Relaxed structures: BaIn4Sb2

Shear strain was applied to BaIn4Sb2 between [001] and [010]. The strain is the decrease of the right angle between them, in hundredths of a radian. Indices refer to the conventional cell of the ordered crystal (C2/m). Only the atoms relaxed in the strained cells.

BaIn4Sb2 (C2/m), +0.75% shear strain between [001] and [010], relaxed in PBEsol (GPAW):
{"group": "P-1", "cell": {"a": 5.084, "b": 6.482, "c": 7.325, "alpha": 84.79, "beta": 70.01, "gamma": 67.18}, "sites": [["Ba", "1a", 0, 0, 0], ["In", "2i", 0.2071, 0.1089, 0.4769], ["In", "2i", 0.4543, 0.3871, 0.7002], ["Sb", "2i", 0.2264, 0.3892, 0.1587]]}

BaIn4Sb2 (C2/m), +1.5% shear strain between [001] and [010], relaxed in PBEsol (GPAW):
{"group": "P-1", "cell": {"a": 5.084, "b": 6.471, "c": 7.311, "alpha": 84.98, "beta": 70.29, "gamma": 67.41}, "sites": [["Ba", "1a", 0, 0, 0], ["In", "2i", 0.2071, 0.109, 0.4769], ["In", "2i", 0.4522, 0.3871, 0.7002], ["Sb", "2i", 0.2268, 0.3893, 0.1586]]}

BaIn4Sb2 (C2/m), +2.25% shear strain between [001] and [010], relaxed in PBEsol (GPAW):
{"group": "P-1", "cell": {"a": 5.084, "b": 6.46, "c": 7.298, "alpha": 85.16, "beta": 70.58, "gamma": 67.65}, "sites": [["Ba", "1a", 0, 0, 0], ["In", "2i", 0.2071, 0.109, 0.4769], ["In", "2i", 0.4501, 0.3872, 0.7], ["Sb", "2i", 0.2272, 0.3893, 0.1586]]}
